Crystal record: Ag5AuIn2 (I4/mmm)

Ag5AuIn2 was modelled from Pd5AuIn2 (I4/mmm) by replacing Pd by Ag.

Our DFT code relaxed the cell in r2SCAN, with our DFT code's soft PAW datasets, plane waves to 500 eV, Gaussian smearing of 0.1 eV. A copy was also relaxed with PBEsol (our DFT code) and the machine-learned potential PET-OMAD-S.

Computing times, on virtual CPUs of a shared AMD EPYC server
Method | k-points | One run
r2SCAN (our DFT code) | 9×9×9 | 85 s on 1 CPU
PBEsol (our DFT code) | 9×9×9 | 55 s on 1 CPU
OFR2 (VASP) | 9×9×9 | not given
r2SCAN+SOC (our DFT code) | 9×9×9 | 1.8 min on 2 CPUs
HSE06 (our DFT code) | 7×7×7 | 52 s on 8 CPUs
PET-OMAD-S | n/a | under 1 s on 1 CPU
One run is the wall time to compute the 8-atom cell from scratch, at fixed geometry with those k-points, plus any analysis of its bands, orbitals and charges, which differs between methods.

The resistivity is only the part that phonons cause in a perfect, ordered crystal, by the Boltzmann equation with harmonic phonons and no thermal expansion. In tests, half of 74 compounds measured 1.1 to 2 times r2SCAN's value, or 1.2 to 2.1 times PBEsol's, in part from their defects. A quarter measured more, carbides often several times as much, and a few about a third less than was computed. Spin-orbit coupling is left out, and can matter with Au: in tests with Ta, W, Re, Ir and Pt, leaving it out put the resistivity 4 to 36% low. The mean over directions is the inverse of the mean conductivity, and is near a polycrystal's value.

Property | r2SCAN | PBEsol | PET-OMAD-S
Formation energy (eV/atom) | −0.071 | −0.083 | −0.070
Volume per atom (Å³) | 18.36 | 17.76 | 17.78
Resistivity from phonons at 300 K (mean over directions), in μΩ cm | 6.99 | 6.21 | n/a
Bulk modulus (GPa) | n/a | 110 | 97

It has no band gap in r2SCAN. It has none in HSE06 either.

At 0 K, r2SCAN finds no imaginary vibration in a supercell of 64 atoms.

{"space_group": "I4/mmm (No. 139)", "abc_angstrom": [5.83, 5.83, 8.642], "angles": [90, 90, 90], "sites": [["Ag", "2a", 0, 0, 0], ["Ag", "8f", 0.25, 0.25, 0.25], ["In", "4c", 0, 0.5, 0], ["Au", "2b", 0, 0, 0.5]]}